Relaxed structures: AlBN2

Biaxial strain was applied to AlBN2 in the (0001) plane. Positive strain is tensile. Indices refer to the conventional cell of the ordered crystal (R3m). On the cubic axes of the simpler crystal in which B and Al aren't told apart, (0001) is of the type {111}. The atoms and the rest of the lattice relaxed, so that the only stress is the imposed one.

AlBN2 (R3m), relaxed in optB88-vdW (CP2K):
{"group": "R3m", "cell": {"a": 2.867, "c": 14.033}, "sites": [["Al", "3a", 0, 0, 0.0012], ["B", "3a", 0, 0, 0.4954], ["N", "3a", 0, 0, 0.3863], ["N", "3a", 0, 0, 0.8672]]}

AlBN2 (R3m), -1.6% biaxial strain in the (0001) plane, relaxed in PBEsol (Quantum ESPRESSO):
{"group": "R3m", "cell": {"a": 2.802, "c": 14.089}, "sites": [["Al", "3a", 0, 0, 0], ["B", "3a", 0, 0, 0.4957], ["N", "3a", 0, 0, 0.3879], ["N", "3a", 0, 0, 0.8664]]}

AlBN2 (R3m), -1.6% biaxial strain in the (0001) plane, relaxed in optB88-vdW (CP2K):
{"group": "R3m", "cell": {"a": 2.821, "c": 14.092}, "sites": [["Al", "3a", 0, 0, 0.9995], ["B", "3a", 0, 0, 0.5045], ["N", "3a", 0, 0, 0.1329], ["N", "3a", 0, 0, 0.6132]]}

AlBN2 (R3m), -0.8% biaxial strain in the (0001) plane, relaxed in PBEsol (Quantum ESPRESSO):
{"group": "R3m", "cell": {"a": 2.824, "c": 14.056}, "sites": [["Al", "3a", 0, 0, 0.0003], ["B", "3a", 0, 0, 0.4956], ["N", "3a", 0, 0, 0.3876], ["N", "3a", 0, 0, 0.8664]]}

AlBN2 (R3m), -0.8% biaxial strain in the (0001) plane, relaxed in optB88-vdW (CP2K):
{"group": "R3m", "cell": {"a": 2.844, "c": 14.062}, "sites": [["Al", "3a", 0, 0, 0.0008], ["B", "3a", 0, 0, 0.4954], ["N", "3a", 0, 0, 0.3866], ["N", "3a", 0, 0, 0.8671]]}

AlBN2 (R3m), +0.8% biaxial strain in the (0001) plane, relaxed in PBEsol (Quantum ESPRESSO):
{"group": "R3m", "cell": {"a": 2.87, "c": 13.989}, "sites": [["Al", "3a", 0, 0, 0.001], ["B", "3a", 0, 0, 0.4955], ["N", "3a", 0, 0, 0.387], ["N", "3a", 0, 0, 0.8665]]}

AlBN2 (R3m), +0.8% biaxial strain in the (0001) plane, relaxed in optB88-vdW (CP2K):
{"group": "R3m", "cell": {"a": 2.89, "c": 14.004}, "sites": [["Al", "3a", 0, 0, 0.0015], ["B", "3a", 0, 0, 0.4953], ["N", "3a", 0, 0, 0.3861], ["N", "3a", 0, 0, 0.8672]]}

AlBN2 (R3m), +1.6% biaxial strain in the (0001) plane, relaxed in PBEsol (Quantum ESPRESSO):
{"group": "R3m", "cell": {"a": 2.893, "c": 13.955}, "sites": [["Al", "3a", 0, 0, 0.0013], ["B", "3a", 0, 0, 0.4954], ["N", "3a", 0, 0, 0.3867], ["N", "3a", 0, 0, 0.8665]]}

AlBN2 (R3m), +1.6% biaxial strain in the (0001) plane, relaxed in optB88-vdW (CP2K):
{"group": "R3m", "cell": {"a": 2.913, "c": 13.975}, "sites": [["Al", "3a", 0, 0, 0.0017], ["B", "3a", 0, 0, 0.4952], ["N", "3a", 0, 0, 0.3858], ["N", "3a", 0, 0, 0.8672]]}

AlBN2 (R3m), +1.6% biaxial strain in the (0001) plane, other dimensions held, relaxed in PBEsol (Quantum ESPRESSO):
{"group": "R3m", "cell": {"a": 2.893, "c": 14.022}, "sites": [["Al", "3a", 0, 0, 0.0012], ["B", "3a", 0, 0, 0.4953], ["N", "3a", 0, 0, 0.3869], ["N", "3a", 0, 0, 0.8665]]}

AlBN2 (R3m), +1.6% biaxial strain in the (0001) plane, other dimensions held, relaxed in optB88-vdW (CP2K):
{"group": "R3m", "cell": {"a": 2.913, "c": 14.033}, "sites": [["Al", "3a", 0, 0, 0.0017], ["B", "3a", 0, 0, 0.4951], ["N", "3a", 0, 0, 0.386], ["N", "3a", 0, 0, 0.8673]]}
